Relaxed structures from a DFT study of Ge on Sb's site in AlSb (F-43m)

They can include metastable forms and reference structures, such as a clean host or a free molecule. Learned potentials proposed many of the starting structures, and made any amorphous part.

A periodic cell (Al27GeSb26, charge -1), relaxed in r2SCAN+rVV10:
54
Lattice="9.2372 0 -9.2372 0 9.2372 -9.2372 9.2372 9.2372 0" pbc="T T T"
Al 15.398 15.402 -18.459
Al 9.356 9.347 -18.357
Al 12.217 12.205 -18.377
Sb 13.835 13.835 -16.965
Sb 16.959 16.962 -16.951
Ge 10.779 10.797 -16.933
Al 12.202 9.342 -15.513
Al 9.333 12.205 -15.499
Al 9.23 6.175 -15.384
Al 6.172 9.231 -15.39
Al 15.374 12.318 -15.394
Al 12.32 15.373 -15.397
Sb 10.794 7.726 -13.876
Sb 7.713 10.796 -13.872
Sb 13.828 10.753 -13.886
Sb 10.75 13.836 -13.885
Sb 16.935 13.847 -13.857
Sb 13.852 16.932 -13.861
Al 9.237 3.083 -12.294
Al 12.306 6.167 -12.316
Al 3.087 9.231 -12.302
Al 9.233 9.234 -12.328
Al 15.398 9.262 -12.317
Al 6.161 12.315 -12.316
Al 12.32 12.321 -12.342
Al 9.258 15.4 -12.317
Al 15.396 15.391 -12.318
Sb 10.805 4.602 -10.754
Sb 7.699 7.697 -10.775
Sb 13.864 7.705 -10.78
Sb 4.605 10.797 -10.762
Sb 10.779 10.783 -10.785
Sb 13.857 13.848 -10.778
Sb 7.7 13.869 -10.778
Sb 10.762 16.961 -10.754
Sb 16.964 10.755 -10.75
Al 6.182 3.083 -9.241
Al 9.238 6.141 -9.24
Al 3.089 6.172 -9.245
Al 6.147 9.233 -9.242
Al 12.319 9.241 -9.238
Al 9.24 12.321 -9.237
Sb 7.721 4.603 -7.674
Sb 4.6 7.722 -7.683
Sb 10.778 7.696 -7.698
Sb 7.693 10.782 -7.699
Sb 13.865 10.783 -7.697
Sb 10.776 13.873 -7.696
Al 3.079 3.083 -6.158
Al 6.161 6.165 -6.17
Al 9.238 9.239 -6.157
Sb 4.621 4.63 -4.618
Sb 7.697 7.702 -4.613
Sb 10.779 10.781 -4.61

A periodic cell (Al64GeSb63, charge -1), relaxed in r2SCAN+rVV10:
128
Lattice="-12.3163 0 12.3163 0 12.3163 12.3163 -12.3163 12.3163 0" pbc="T T T"
Al -6.153 3.074 3.083
Al -9.242 6.166 3.079
Al -12.322 9.255 3.087
Al -15.376 12.31 3.086
Sb -4.612 4.621 4.618
Sb -7.699 7.704 4.618
Sb -10.761 10.803 4.594
Sb -13.835 13.875 4.596
Al -9.248 9.252 6.145
Al -12.323 12.312 6.139
Al -15.388 15.386 6.149
Al -9.233 3.076 6.168
Al -12.316 6.153 6.161
Al -6.158 6.162 6.156
Sb -7.694 4.623 7.705
Sb -10.775 7.698 7.695
Sb -4.619 7.706 7.695
Sb -13.855 10.77 7.69
Sb -7.7 10.781 7.692
Sb -16.935 13.85 7.697
Sb -10.781 13.857 7.684
Sb -13.859 16.939 7.69
Al -9.246 6.149 9.247
Al -3.077 6.166 9.234
Al -12.32 9.232 9.236
Al -6.159 9.244 9.238
Al -15.398 12.305 9.234
Al -9.243 12.32 9.23
Al -18.484 15.384 9.245
Al -12.32 15.393 9.229
Al -6.158 15.394 9.236
Al -9.24 18.469 9.236
Al -12.317 3.079 9.261
Al -21.548 12.31 9.259
Sb -10.754 4.593 10.801
Sb -13.854 7.69 10.78
Sb -7.694 7.693 10.774
Sb -16.942 10.772 10.778
Sb -10.775 10.772 10.772
Sb -4.614 10.78 10.779
Sb -20.036 13.875 10.799
Sb -13.86 13.851 10.772
Sb -7.698 13.851 10.777
Sb -16.936 16.937 10.767
Sb -10.785 16.932 10.777
Sb -13.855 20.022 10.778
Al -15.374 3.079 12.317
Al -12.319 6.134 12.313
Al -15.399 9.232 12.313
Al -9.239 9.228 12.316
Al -21.549 9.254 12.313
Al -18.495 12.311 12.311
Al -12.319 12.31 12.312
Al -6.151 12.32 12.322
Al -15.403 15.392 12.312
Al -9.24 15.393 12.316
Al -18.482 18.461 12.321
Al -12.314 18.483 12.32
Al -6.159 18.467 12.319
Al -15.382 21.569 12.327
Al -24.517 12.429 12.434
Al -21.666 15.279 12.428
Sb -16.948 13.856 13.85
Sb -20.038 16.908 13.831
Sb -13.856 16.93 13.848
Sb -13.829 23.118 13.84
Sb -13.831 4.593 13.878
Sb -16.94 7.697 13.857
Sb -10.776 7.681 13.854
Sb -20.041 10.802 13.874
Sb -13.859 10.771 13.855
Sb -7.695 10.771 13.853
Sb -10.779 13.848 13.854
Ge -23.093 13.859 13.856
Sb -4.605 13.856 13.861
Sb -7.702 16.93 13.864
Sb -16.932 20.012 13.851
Sb -10.778 20.028 13.858
Al -21.671 12.428 15.279
Al -24.522 15.278 15.283
Al -15.386 6.149 15.384
Al -12.315 9.228 15.391
Al -18.488 9.251 15.385
Al -15.402 12.319 15.389
Al -9.237 12.309 15.396
Al -18.497 15.395 15.394
Al -12.316 15.394 15.395
Al -21.551 18.45 15.395
Al -15.397 18.468 15.393
Al -18.474 21.546 15.395
Sb -13.858 7.693 16.934
Sb -16.94 10.78 16.932
Sb -10.779 10.77 16.937
Sb -20.042 13.833 16.906
Sb -13.855 13.849 16.935
Sb -7.697 13.848 16.94
Sb -23.116 16.909 16.907
Sb -16.939 16.926 16.93
Sb -10.771 16.93 16.938
Sb -20.017 20.005 16.932
Sb -13.853 20.004 16.931
Sb -16.932 23.085 16.932
Al -21.554 15.396 18.45
Al -15.394 9.244 18.472
Al -18.487 12.327 18.461
Al -12.31 12.319 18.482
Al -15.396 15.394 18.474
Al -24.624 18.464 18.462
Al -18.477 18.466 18.473
Al -21.552 21.547 18.476
Al -15.396 21.542 18.473
Al -18.473 24.62 18.477
Sb -13.854 10.779 20.019
Sb -16.934 13.851 20.014
Sb -10.772 13.855 20.029
Sb -20.02 16.927 20.01
Sb -13.852 16.926 20.018
Sb -23.098 20.013 20.016
Sb -16.936 20.003 20.015
Sb -20.017 23.086 20.021
Al -15.382 12.327 21.567
Al -15.394 18.467 21.556
Al -18.477 21.542 21.556
Al -24.622 21.569 21.568
Sb -13.828 13.834 23.122
Sb -16.933 16.927 23.098
Sb -20.02 20.005 23.098
Sb -23.11 23.118 23.121

A periodic cell (Al27GeSb26, charge -1), relaxed in HSE06:
54
Lattice="9.2372 0 -9.2372 0 9.2372 -9.2372 9.2372 9.2372 0" pbc="T T T"
Al 15.398 15.402 -18.459
Al 9.356 9.347 -18.357
Al 12.217 12.205 -18.377
Sb 13.835 13.835 -16.965
Sb 16.959 16.962 -16.951
Ge 10.779 10.797 -16.933
Al 12.202 9.342 -15.513
Al 9.333 12.205 -15.499
Al 9.23 6.175 -15.384
Al 6.172 9.231 -15.39
Al 15.374 12.318 -15.394
Al 12.32 15.373 -15.397
Sb 10.794 7.726 -13.876
Sb 7.713 10.796 -13.872
Sb 13.828 10.753 -13.886
Sb 10.75 13.836 -13.885
Sb 16.935 13.847 -13.857
Sb 13.852 16.932 -13.861
Al 9.237 3.083 -12.294
Al 12.306 6.167 -12.316
Al 3.087 9.231 -12.302
Al 9.233 9.234 -12.328
Al 15.398 9.262 -12.317
Al 6.161 12.315 -12.316
Al 12.32 12.321 -12.342
Al 9.258 15.4 -12.317
Al 15.396 15.391 -12.318
Sb 10.805 4.602 -10.754
Sb 7.699 7.697 -10.775
Sb 13.864 7.705 -10.78
Sb 4.605 10.797 -10.762
Sb 10.779 10.783 -10.785
Sb 13.857 13.848 -10.778
Sb 7.7 13.869 -10.778
Sb 10.762 16.961 -10.754
Sb 16.964 10.755 -10.75
Al 6.182 3.083 -9.241
Al 9.238 6.141 -9.24
Al 3.089 6.172 -9.245
Al 6.147 9.233 -9.242
Al 12.319 9.241 -9.238
Al 9.24 12.321 -9.237
Sb 7.721 4.603 -7.674
Sb 4.6 7.722 -7.683
Sb 10.778 7.696 -7.698
Sb 7.693 10.782 -7.699
Sb 13.865 10.783 -7.697
Sb 10.776 13.873 -7.696
Al 3.079 3.083 -6.158
Al 6.161 6.165 -6.17
Al 9.238 9.239 -6.157
Sb 4.621 4.63 -4.618
Sb 7.697 7.702 -4.613
Sb 10.779 10.781 -4.61

A periodic cell (Al27GeSb26, net moment 1 μB), relaxed in HSE06:
54
Lattice="9.2372 0 -9.2372 0 9.2372 -9.2372 9.2372 9.2372 0" pbc="T T T"
Al 9.344 9.34 -18.373
Al 12.205 12.22 -18.378
Sb 13.828 13.825 -16.966
Sb 16.952 16.951 -16.955
Ge 10.773 10.769 -16.943
Al 12.201 9.341 -15.513
Al 9.336 12.219 -15.511
Al 9.229 6.175 -15.391
Al 6.169 9.238 -15.396
Al 15.371 12.322 -15.396
Al 12.318 15.38 -15.399
Sb 10.789 7.715 -13.878
Sb 13.825 10.743 -13.892
Sb 7.716 10.79 -13.881
Sb 10.75 13.825 -13.889
Sb 16.932 13.844 -13.861
Sb 13.851 16.929 -13.864
Al 9.233 3.089 -12.299
Al 12.306 6.172 -12.318
Al 3.083 9.238 -12.308
Al 9.234 9.243 -12.331
Al 15.395 9.264 -12.324
Al 12.32 12.322 -12.346
Al 9.252 15.401 -12.324
Al 15.394 15.397 -12.321
Sb 10.798 4.599 -10.759
Sb 7.697 7.695 -10.78
Sb 13.862 7.699 -10.783
Sb 16.959 10.749 -10.757
Sb 4.598 10.789 -10.76
Sb 10.78 10.779 -10.788
Sb 13.855 13.843 -10.783
Sb 7.699 13.858 -10.78
Sb 10.762 16.949 -10.763
Al 6.179 3.087 -9.246
Al 3.088 6.175 -9.249
Al 9.236 6.154 -9.242
Al 15.393 6.164 -9.229
Al 6.147 9.243 -9.242
Al 12.319 9.247 -9.241
Al 9.242 12.322 -9.238
Sb 7.719 4.598 -7.681
Sb 4.599 7.715 -7.687
Sb 10.78 7.692 -7.7
Sb 7.693 10.778 -7.698
Sb 13.864 10.78 -7.701
Sb 10.778 13.865 -7.7
Al 3.079 3.087 -6.16
Al 6.16 6.171 -6.172
Al 9.24 9.246 -6.161
Sb 4.621 4.623 -4.619
Sb 7.698 7.697 -4.618
Sb 10.777 10.779 -4.613
Al 6.159 3.083 -3.081

A periodic cell (Al27GeSb26, charge -1), relaxed in DD-RSH-CAM:
54
Lattice="9.2372 0 -9.2372 0 9.2372 -9.2372 9.2372 9.2372 0" pbc="T T T"
Al 15.398 15.402 -18.459
Al 9.356 9.347 -18.357
Al 12.217 12.205 -18.377
Sb 13.835 13.835 -16.965
Sb 16.959 16.962 -16.951
Ge 10.779 10.797 -16.933
Al 12.202 9.342 -15.513
Al 9.333 12.205 -15.499
Al 9.23 6.175 -15.384
Al 6.172 9.231 -15.39
Al 15.374 12.318 -15.394
Al 12.32 15.373 -15.397
Sb 10.794 7.726 -13.876
Sb 7.713 10.796 -13.872
Sb 13.828 10.753 -13.886
Sb 10.75 13.836 -13.885
Sb 16.935 13.847 -13.857
Sb 13.852 16.932 -13.861
Al 9.237 3.083 -12.294
Al 12.306 6.167 -12.316
Al 3.087 9.231 -12.302
Al 9.233 9.234 -12.328
Al 15.398 9.262 -12.317
Al 6.161 12.315 -12.316
Al 12.32 12.321 -12.342
Al 9.258 15.4 -12.317
Al 15.396 15.391 -12.318
Sb 10.805 4.602 -10.754
Sb 7.699 7.697 -10.775
Sb 13.864 7.705 -10.78
Sb 4.605 10.797 -10.762
Sb 10.779 10.783 -10.785
Sb 13.857 13.848 -10.778
Sb 7.7 13.869 -10.778
Sb 10.762 16.961 -10.754
Sb 16.964 10.755 -10.75
Al 6.182 3.083 -9.241
Al 9.238 6.141 -9.24
Al 3.089 6.172 -9.245
Al 6.147 9.233 -9.242
Al 12.319 9.241 -9.238
Al 9.24 12.321 -9.237
Sb 7.721 4.603 -7.674
Sb 4.6 7.722 -7.683
Sb 10.778 7.696 -7.698
Sb 7.693 10.782 -7.699
Sb 13.865 10.783 -7.697
Sb 10.776 13.873 -7.696
Al 3.079 3.083 -6.158
Al 6.161 6.165 -6.17
Al 9.238 9.239 -6.157
Sb 4.621 4.63 -4.618
Sb 7.697 7.702 -4.613
Sb 10.779 10.781 -4.61

A periodic cell (Al27GeSb26, net moment 1 μB), relaxed in DD-RSH-CAM:
54
Lattice="9.2372 0 -9.2372 0 9.2372 -9.2372 9.2372 9.2372 0" pbc="T T T"
Al 9.344 9.34 -18.373
Al 12.205 12.22 -18.378
Sb 13.828 13.825 -16.966
Sb 16.952 16.951 -16.955
Ge 10.773 10.769 -16.943
Al 12.201 9.341 -15.513
Al 9.336 12.219 -15.511
Al 9.229 6.175 -15.391
Al 6.169 9.238 -15.396
Al 15.371 12.322 -15.396
Al 12.318 15.38 -15.399
Sb 10.789 7.715 -13.878
Sb 13.825 10.743 -13.892
Sb 7.716 10.79 -13.881
Sb 10.75 13.825 -13.889
Sb 16.932 13.844 -13.861
Sb 13.851 16.929 -13.864
Al 9.233 3.089 -12.299
Al 12.306 6.172 -12.318
Al 3.083 9.238 -12.308
Al 9.234 9.243 -12.331
Al 15.395 9.264 -12.324
Al 12.32 12.322 -12.346
Al 9.252 15.401 -12.324
Al 15.394 15.397 -12.321
Sb 10.798 4.599 -10.759
Sb 7.697 7.695 -10.78
Sb 13.862 7.699 -10.783
Sb 16.959 10.749 -10.757
Sb 4.598 10.789 -10.76
Sb 10.78 10.779 -10.788
Sb 13.855 13.843 -10.783
Sb 7.699 13.858 -10.78
Sb 10.762 16.949 -10.763
Al 6.179 3.087 -9.246
Al 3.088 6.175 -9.249
Al 9.236 6.154 -9.242
Al 15.393 6.164 -9.229
Al 6.147 9.243 -9.242
Al 12.319 9.247 -9.241
Al 9.242 12.322 -9.238
Sb 7.719 4.598 -7.681
Sb 4.599 7.715 -7.687
Sb 10.78 7.692 -7.7
Sb 7.693 10.778 -7.698
Sb 13.864 10.78 -7.701
Sb 10.778 13.865 -7.7
Al 3.079 3.087 -6.16
Al 6.16 6.171 -6.172
Al 9.24 9.246 -6.161
Sb 4.621 4.623 -4.619
Sb 7.698 7.697 -4.618
Sb 10.777 10.779 -4.613
Al 6.159 3.083 -3.081
